Relaxed structures: Co2Ni2Al3

Biaxial strain was applied to Co2Ni2Al3 in the (0001) plane. Positive strain is tensile. Indices refer to the conventional cell of the ordered crystal (R-3m). The atoms and the rest of the lattice relaxed, so that the only stress is the imposed one.

Co2Ni2Al3 (R-3m), -1.2% biaxial strain in the (0001) plane, spin-polarized, relaxed in PBEsol (Quantum ESPRESSO) (doubtful):
{"group": "R-3m", "cell": {"a": 2.616, "c": 41.968}, "sites": [["Al", "3b", 0, 0, 0.5], ["Al", "6c", 0, 0, 0.3617], ["Co", "6c", 0, 0, 0.0742], ["Ni", "6c", 0, 0, 0.213]]}

Co2Ni2Al3 (R-3m), +1.2% biaxial strain in the (0001) plane, spin-polarized, relaxed in PBEsol (Quantum ESPRESSO) (doubtful):
{"group": "R-3m", "cell": {"a": 2.68, "c": 41.478}, "sites": [["Al", "3b", 0, 0, 0.5], ["Al", "6c", 0, 0, 0.3619], ["Co", "6c", 0, 0, 0.0745], ["Ni", "6c", 0, 0, 0.213]]}

Co2Ni2Al3 (R-3m), +2.4% biaxial strain in the (0001) plane, spin-polarized, relaxed in PBEsol (Quantum ESPRESSO) (doubtful):
{"group": "R-3m", "cell": {"a": 2.712, "c": 40.811}, "sites": [["Al", "3b", 0, 0, 0.5], ["Al", "6c", 0, 0, 0.3623], ["Co", "6c", 0, 0, 0.0735], ["Ni", "6c", 0, 0, 0.2128]]}

Co2Ni2Al3 (R-3m), +2.4% biaxial strain in the (0001) plane, other dimensions held, spin-polarized, relaxed in PBEsol (VASP) (doubtful):
{"group": "R-3m", "cell": {"a": 2.715, "c": 41.516}, "sites": [["Al", "3b", 0, 0, 0.5], ["Al", "6c", 0, 0, 0.3624], ["Co", "6c", 0, 0, 0.0742], ["Ni", "6c", 0, 0, 0.2129]]}
